Relaxed structures: NiAl

One point defect at a time was put into NiAl: Al vacancy; Ni-on-Al antisite; Ni vacancy. The perfect cell has 32 atoms. Its lattice was held, and the atoms relaxed.

A neutral Al vacancy in NiAl (Pm-3m), 32-atom cell, relaxed in r2SCAN:
{"group": "Fm-3m", "cell": {"a": 11.451}, "sites": [["Al", "4b", 0, 0, 0.5], ["Al", "8c", 0.25, 0.25, 0.25], ["Al", "24d", 0, 0.25, 0.25], ["Al", "24e", 0, 0, 0.248], ["Ni", "32f", 0.1244, 0.1244, 0.1244], ["Ni", "32f", 0.1252, 0.1252, 0.3748]]}

A neutral Ni-on-Al antisite in NiAl (Pm-3m), 32-atom cell, relaxed in PBEsol:
{"group": "Fm-3m", "cell": {"a": 11.447}, "sites": [["Al", "4b", 0, 0, 0.5], ["Al", "8c", 0.25, 0.25, 0.25], ["Al", "24d", 0, 0.25, 0.25], ["Al", "24e", 0, 0, 0.2451], ["Ni", "4a", 0, 0, 0], ["Ni", "32f", 0.1243, 0.1243, 0.3757], ["Ni", "32f", 0.1257, 0.1257, 0.1257]]}

A neutral Ni-on-Al antisite in NiAl (Pm-3m), 32-atom cell, relaxed in r2SCAN:
{"group": "Fm-3m", "cell": {"a": 11.451}, "sites": [["Al", "4b", 0, 0, 0.5], ["Al", "8c", 0.25, 0.25, 0.25], ["Al", "24d", 0, 0.25, 0.25], ["Al", "24e", 0, 0, 0.2456], ["Ni", "4a", 0, 0, 0], ["Ni", "32f", 0.1244, 0.1244, 0.3756], ["Ni", "32f", 0.1256, 0.1256, 0.1256]]}

A neutral Ni vacancy in NiAl (Pm-3m), 32-atom cell, relaxed in PBEsol:
{"group": "Fm-3m", "cell": {"a": 11.447}, "sites": [["Al", "32f", 0.1227, 0.1227, 0.1227], ["Al", "32f", 0.1259, 0.1259, 0.3741], ["Ni", "4b", 0, 0, 0.5], ["Ni", "8c", 0.25, 0.25, 0.25], ["Ni", "24d", 0, 0.25, 0.25], ["Ni", "24e", 0, 0, 0.2533]]}
